Relaxed structures: CoNi2Pd

Biaxial strain was applied to CoNi2Pd in the (001) plane. Positive strain is tensile. The atoms and the rest of the lattice relaxed, so that the only stress is the imposed one.

CoNi2Pd (P4/mmm), spin-polarized, relaxed in BEEF-vdW (VASP):
{"group": "P4/mmm", "cell": {"a": 2.623, "c": 7.157}, "sites": [["Co", "1a", 0, 0, 0], ["Ni", "2h", 0.5, 0.5, 0.2288], ["Pd", "1b", 0, 0, 0.5]]}

CoNi2Pd (P4/mmm), -2% biaxial strain in the (001) plane, spin-polarized, relaxed in PBEsol (VASP):
{"group": "P4/mmm", "cell": {"a": 2.512, "c": 7.193}, "sites": [["Co", "1a", 0, 0, 0], ["Ni", "2h", 0.5, 0.5, 0.2309], ["Pd", "1b", 0, 0, 0.5]]}

CoNi2Pd (P4/mmm), -1% biaxial strain in the (001) plane, spin-polarized, relaxed in PBEsol (VASP):
{"group": "P4/mmm", "cell": {"a": 2.537, "c": 7.107}, "sites": [["Co", "1a", 0, 0, 0], ["Ni", "2h", 0.5, 0.5, 0.2305], ["Pd", "1b", 0, 0, 0.5]]}

CoNi2Pd (P4/mmm), +1% biaxial strain in the (001) plane, spin-polarized, relaxed in PBEsol (VASP):
{"group": "P4/mmm", "cell": {"a": 2.589, "c": 6.924}, "sites": [["Co", "1a", 0, 0, 0], ["Ni", "2h", 0.5, 0.5, 0.2296], ["Pd", "1b", 0, 0, 0.5]]}

CoNi2Pd (P4/mmm), +2% biaxial strain in the (001) plane, spin-polarized, relaxed in PBEsol (VASP):
{"group": "P4/mmm", "cell": {"a": 2.614, "c": 6.833}, "sites": [["Co", "1a", 0, 0, 0], ["Ni", "2h", 0.5, 0.5, 0.2292], ["Pd", "1b", 0, 0, 0.5]]}

CoNi2Pd (P4/mmm), +2% biaxial strain in the (001) plane, spin-polarized, relaxed in BEEF-vdW (VASP):
{"group": "P4/mmm", "cell": {"a": 2.675, "c": 6.969}, "sites": [["Co", "1a", 0, 0, 0], ["Ni", "2h", 0.5, 0.5, 0.228], ["Pd", "1b", 0, 0, 0.5]]}

CoNi2Pd (P4/mmm), +2% biaxial strain in the (001) plane, other dimensions held, spin-polarized, relaxed in PBEsol (VASP):
{"group": "P4/mmm", "cell": {"a": 2.614, "c": 7.015}, "sites": [["Co", "1a", 0, 0, 0], ["Ni", "2h", 0.5, 0.5, 0.2294], ["Pd", "1b", 0, 0, 0.5]]}
